Relaxed structures: La2AsSb

One point defect at a time was put into La2AsSb: Sb vacancy; La vacancy. The perfect cell has 32 atoms. Its lattice was held, and the atoms relaxed.

La2AsSb (P63/mmc), relaxed in PBEsol:
{"group": "P6_3/mmc", "cell": {"a": 4.407, "c": 15.0}, "sites": [["As", "2a", 0, 0, 0], ["La", "4f", "1/3", "2/3", 0.6148], ["Sb", "2c", "1/3", "2/3", 0.25]]}

La2AsSb (P63/mmc), relaxed in r2SCAN+D3(BJ)-ATM:
{"group": "P6_3/mmc", "cell": {"a": 4.466, "c": 15.102}, "sites": [["As", "2a", 0, 0, 0], ["La", "4f", "1/3", "2/3", 0.1153], ["Sb", "2d", "1/3", "2/3", 0.75]]}

A neutral Sb vacancy in La2AsSb (P63/mmc), 32-atom cell, relaxed in r2SCAN:
{"group": "P-6m2", "cell": {"a": 8.97, "c": 15.157}, "sites": [["As", "2h", "1/3", "2/3", 0.2476], ["As", "6n", 0.3318, 0.1659, 0.2481], ["La", "2g", 0, 0, 0.3651], ["La", "2i", "2/3", "1/3", 0.1349], ["La", "6n", 0.1695, 0.339, 0.1381], ["La", "6n", 0.5007, 0.0015, 0.366], ["Sb", "1f", "2/3", "1/3", 0.5], ["Sb", "3j", 0.0029, 0.5015, 0], ["Sb", "3k", 0.1671, 0.3343, 0.5]]}

A neutral Sb vacancy in La2AsSb (P63/mmc), 32-atom cell, relaxed in PBEsol:
{"group": "P-6m2", "cell": {"a": 8.815, "c": 15.0}, "sites": [["As", "2h", "1/3", "2/3", 0.2478], ["As", "6n", 0.3318, 0.1659, 0.2482], ["La", "2g", 0, 0, 0.3649], ["La", "2i", "2/3", "1/3", 0.1349], ["La", "6n", 0.1696, 0.3392, 0.1387], ["La", "6n", 0.5008, 0.0017, 0.3655], ["Sb", "1f", "2/3", "1/3", 0.5], ["Sb", "3j", 0.0044, 0.5022, 0], ["Sb", "3k", 0.1672, 0.3345, 0.5]]}

A neutral Sb vacancy in La2AsSb (P63/mmc), 32-atom cell, relaxed in r2SCAN+D3(BJ)-ATM:
{"group": "P-6m2", "cell": {"a": 8.933, "c": 15.102}, "sites": [["As", "2g", 0, 0, 0.2474], ["As", "6n", 0.5008, 0.0016, 0.2482], ["La", "2h", "1/3", "2/3", 0.135], ["La", "2i", "2/3", "1/3", 0.3651], ["La", "6n", 0.1673, 0.3347, 0.3658], ["La", "6n", 0.3286, 0.1643, 0.1377], ["Sb", "1d", "1/3", "2/3", 0.5], ["Sb", "3j", 0.1653, 0.3306, 0], ["Sb", "3k", 0.3323, 0.1662, 0.5]]}

A neutral La vacancy in La2AsSb (P63/mmc), 32-atom cell, relaxed in r2SCAN:
{"group": "P3m1", "cell": {"a": 8.97, "c": 15.157}, "sites": [["As", "1b", "1/3", "2/3", 0.0049], ["As", "1b", "1/3", "2/3", 0.4992], ["As", "3d", 0.3213, 0.1607, 0.998], ["As", "3d", 0.3447, 0.1724, 0.4941], ["La", "1a", 0, 0, 0.8763], ["La", "1c", "2/3", "1/3", 0.1181], ["La", "1c", "2/3", "1/3", 0.3814], ["La", "3d", 0.1636, 0.3272, 0.3894], ["La", "3d", 0.1665, 0.333, 0.1176], ["La", "3d", 0.5026, 0.0053, 0.8932], ["La", "3d", 0.505, 0.0099, 0.6074], ["Sb", "1a", 0, 0, 0.2511], ["Sb", "1c", "2/3", "1/3", 0.7529], ["Sb", "3d", 0.0023, 0.5011, 0.2477], ["Sb", "3d", 0.1955, 0.391, 0.7531]]}

A neutral La vacancy in La2AsSb (P63/mmc), 32-atom cell, relaxed in PBEsol:
{"group": "P3m1", "cell": {"a": 8.815, "c": 15.0}, "sites": [["As", "1b", "1/3", "2/3", 0.0059], ["As", "1b", "1/3", "2/3", 0.4993], ["As", "3d", 0.3173, 0.1587, 0.9981], ["As", "3d", 0.3427, 0.1713, 0.4938], ["La", "1a", 0, 0, 0.8762], ["La", "1c", "2/3", "1/3", 0.1167], ["La", "1c", "2/3", "1/3", 0.3807], ["La", "3d", 0.1643, 0.3286, 0.3886], ["La", "3d", 0.1664, 0.3329, 0.1171], ["La", "3d", 0.5038, 0.0075, 0.8952], ["La", "3d", 0.5056, 0.0112, 0.6065], ["Sb", "1a", 0, 0, 0.2515], ["Sb", "1c", "2/3", "1/3", 0.753], ["Sb", "3d", 0.0017, 0.5009, 0.2478], ["Sb", "3d", 0.204, 0.4079, 0.7535]]}

A neutral La vacancy in La2AsSb (P63/mmc), 32-atom cell, relaxed in r2SCAN+D3(BJ)-ATM:
{"group": "P3m1", "cell": {"a": 8.933, "c": 15.102}, "sites": [["As", "1b", "1/3", "2/3", 0.0023], ["As", "1b", "1/3", "2/3", 0.5009], ["As", "3d", 0.3295, 0.1648, 0.9999], ["As", "3d", 0.3461, 0.173, 0.4949], ["La", "1a", 0, 0, 0.8772], ["La", "1c", "2/3", "1/3", 0.1157], ["La", "1c", "2/3", "1/3", 0.3826], ["La", "3d", 0.1633, 0.3265, 0.3915], ["La", "3d", 0.1662, 0.3324, 0.1157], ["La", "3d", 0.5006, 0.0013, 0.8879], ["La", "3d", 0.5034, 0.0067, 0.6112], ["Sb", "1a", 0, 0, 0.2511], ["Sb", "1c", "2/3", "1/3", 0.7523], ["Sb", "3d", 0.0052, 0.5026, 0.249], ["Sb", "3d", 0.1761, 0.3523, 0.751]]}
